Computed properties of LaGa2Ge2 (I4/mmm)

The starting structure is a calculated one from the Open Quantum Materials Database.

Structure relaxed by r2SCAN in a DFT program. Relaxed separately: the hybrid HSE06.

Computing times, on virtual CPUs of a shared Intel Xeon server
Method | k-points | One run
r2SCAN | 12×12×12 | 3.6 min on 1 CPU
r2SCAN+D3(BJ)-ATM | 12×12×12 | 2.9 min on 1 CPU
HSE06 | 10×10×10 | 2.1 min on 12 CPUs
HISS | 10×10×10 | 1.8 min on 12 CPUs
One run is the wall time to compute the 5-atom cell from scratch, at fixed geometry with those k-points, plus any analysis of its bands, orbitals and charges, which differs between methods.

The plasma energy is the unscreened one, from the bands' slopes on the Fermi surface, which was sampled on a fine grid of its own, and not on the k-mesh. It is not the plasmon's energy, which is shifted by transitions between bands. Among metals that have been measured, Drude fits to optical data mostly come within 10% of such values for simple and noble metals. They are up to about 40% lower for transition metals and their compounds, and lower still for strongly correlated ones. The mean over directions is a root mean square, and can be far from the value in any one direction: here the values in the basal plane and along c differ by a factor of up to 2.9. The product ρλ of resistivity and mean free path follows from the Fermi surface alone, which was sampled on a fine grid of its own, and not on the k-mesh. It assumes one mean free path λ for all electrons, and gives neither ρ nor λ by itself. The smaller it is, the less resistivity a thin film's or wire's surfaces add. As a guide to real films it is rough: among metals that have been measured, fits to resistivity against thickness match it for some, and are larger for most, at times tenfold. The mean over directions is a harmonic one, and can be far from the value in any one direction: here the values in the basal plane and along c differ by a factor of up to 4.1. HSE06 tends to make a metal's bands too wide and its moments too large, so a GGA is often nearer to measurement.

The crystal is tetragonal (I4/mmm). Its primitive cell in JSON:
{"lattice_angstrom": [[-2.3921, 2.3921, 4.6317], [2.3921, -2.3921, 4.6317], [2.3921, 2.3921, -4.6317]], "species": ["Ga", "Ga", "Ge", "Ge", "La"], "fractional": [[0.3658, 0.3658, 0.0], [0.6342, 0.6342, 0.0], [0.75, 0.25, 0.5], [0.25, 0.75, 0.5], [0.0, 0.0, 0.0]]}

Property | r2SCAN | HSE06
Formation energy (eV/atom) | −0.440 | −0.430
Volume per atom (Å³) | 21.20 | 21.31
Drude plasma energy (mean over directions), in eV | 6.36 | n/a
Resistivity times mean free path, ρλ (mean over directions), in 10⁻¹⁶ Ω m² | 12.6 | n/a

It has no band gap in r2SCAN. It has none in HSE06 or HISS either.

At 0 K, PBEsol in a DFT program finds an imaginary vibration in a supercell of 320 atoms, which may only come from too few k-points.